Crystal record: SrLaCuIn (F-43m)

SrLaCuIn was derived from SrLaAuIn (F-43m) by replacing Au by Cu.

Our DFT code relaxed the cell in r2SCAN, with our DFT code's soft PAW datasets, plane waves to 500 eV, Gaussian smearing of 0.1 eV. A copy was also relaxed with PBEsol (our DFT code).

Computing times, on virtual CPUs of a shared AMD EPYC server
Method | k-points | One run
r2SCAN (our DFT code) | 9×9×9 | 38 s on 1 CPU
PBEsol (our DFT code) | 9×9×9 | 25 s on 1 CPU
r2SCAN+SOC (our DFT code) | 9×9×9 | 59 s on 1 CPU
r2SCAN-L (VASP) | 9×9×9 | not given
HSE06 (our DFT code) | 7×7×7 | 47 s on 4 CPUs
HSE12s (our DFT code) | 7×7×7 | 48 s on 4 CPUs
One run is the wall time to compute the 4-atom cell from scratch, at fixed geometry with those k-points, plus any analysis of its bands, orbitals and charges, which differs between methods.

The plasma energy is the unscreened one, from the bands' slopes on the Fermi surface, which was sampled on a fine grid of its own, and not on the k-mesh. It is not the plasmon's energy, which is shifted by transitions between bands. Among metals that have been measured, Drude fits to optical data mostly come within 10% of such values for simple and noble metals. They are up to about 40% lower for transition metals and their compounds, and lower still for strongly correlated ones. The product ρλ of resistivity and mean free path follows from the Fermi surface alone, which was sampled on a fine grid of its own, and not on the k-mesh. It assumes one mean free path λ for all electrons, and gives neither ρ nor λ by itself. The smaller it is, the less resistivity a thin film's or wire's surfaces add. As a guide to real films it is rough: among metals that have been measured, fits to resistivity against thickness match it for some, and are larger for most, at times tenfold.

Property | Method and value
Formation energy (eV/atom) | r2SCAN gives −0.261, PBEsol gives −0.182
Volume per atom (Å³) | r2SCAN gives 29.05, PBEsol gives 27.70
Drude plasma energy (mean over directions), in eV | r2SCAN gives 4.05, PBEsol gives 4.02
Resistivity times mean free path, ρλ (mean over directions), in 10⁻¹⁶ Ω m² | r2SCAN gives 15.7, PBEsol gives 15.7

It has no band gap in r2SCAN, and the states at the Fermi level are mainly In p and La d. It has none in HSE06 or HSE12s either.

At 0 K, PBEsol finds an imaginary vibration in a supercell of 32 atoms, which may only come from too few k-points.

The crystal is cubic (F-43m). Its primitive cell in fractional coordinates:
a, b, c = 5.478, 5.478, 5.478 Å; α, β, γ = 60°, 60°, 60°
Sr 0 0 0
In 0.25 0.25 0.25
La 0.5 0.5 0.5
Cu 0.75 0.75 0.75